Orthorhombic CsAgMnF6 from first principles

The starting structure is that of CsCuFeF6 (Imma), with Fe replaced by Mn, and Cu replaced by Ag.

VASP relaxed the atoms and the lattice in PBE+U, with PBE PAW potentials (F, Mn_pv, Ag, Cs_sv), a 520 eV cutoff, Gaussian smearing of 0.05 eV, U = 3.9 eV on Mn d and 4×4×4 k-points along the computed cell's own vectors. r2SCAN was run once at that geometry, with no U, from the same starting spins. The spins are collinear and spin–orbit coupling is left out, so no moment has an orbital part. An atom's moment is the part within a sphere round it, so the atoms' moments needn't add up to the cell's. In a test, such moments on V to Ni lay typically 0.2 to 0.4 μB from measured ordered moments. In a test, a search of spin orders like the one below ended with antiparallel spins for three in four known antiferromagnets, and with parallel ones for seven in eight ferromagnets.

Computing times, on virtual CPUs of a shared Intel Xeon server
Method | k-points | Work | Runs | Total CPU time
PBE+U (VASP) | 4×4×4 | 1 cell of 18 atoms, relaxed | 5 | 3.7 h
r2SCAN (VASP) | 4×4×4 | 1 cell of 18 atoms, fixed geometry | 1 | 3.1 h
A total includes any relaxation, mostly from another method's geometry, and further runs for band edges, spin states, other properties or references, whose cells and meshes can differ.

In a metal, r2SCAN tends to overstate moments. The PBE+U formation energy is against the pure elements, each relaxed by the same method but with no U on Mn. It includes the fitted corrections of Wang et al. (2021) that the Materials Project uses: −0.462 eV for each F and −1.668 eV for each Mn. In a test on known compounds, such values lay typically 0.05 eV per atom from measured enthalpies, and over 0.18 in one case of ten. It doesn't show whether the crystal is stable against other compounds.

The crystal is orthorhombic, Imma (No. 74), with a = 7.678 Å, b = 7.925 Å, c = 10.514 Å. These and the sites are of the conventional cell, and the computed one has 18 atoms.

Element | Site | Position | Spin moment in PBE+U (μB) | Spin moment in r2SCAN (μB)
F | 4e | 0, 1/4, 0.0081 | 0.00 | 0.01
F | 4e | 0, 1/4, 0.3358 | 0.03 | 0.00
F | 16j | 0.1728, 0.5063, 0.1261 | −0.01 | 0.01
Mn | 4a | 0, 0, 0 | 3.60 | 3.38
Ag | 4c | 1/4, 1/4, 1/4 | 0.08 | 0.00
Cs | 4e | 0, 1/4, 0.6421 | 0.00 | 0.00

Property | Method and value
Net spin moment of the 18-atom cell | PBE+U gives 7.50 μB, r2SCAN gives 7.04 μB
Formation energy | PBE+U gives −2.469 eV/atom
Volume | PBE+U gives 17.77 Å³ per atom

In PBE+U the state given has parallel spins, and no gap or one of under 0.1 eV. Its spins started with sizes of 5 μB on Mn. The crystal was first relaxed from a start with parallel spins, and one other pattern of signs was then tried at that geometry. The first state is the one given. The other had antiparallel spins that cancel, and lay 209 meV per atom of Mn above it. An order that wasn't tried may lie lower. The relaxation kept the symmetry of the atoms and their starting spins. Any distortions of under 0.02 Å were then averaged out.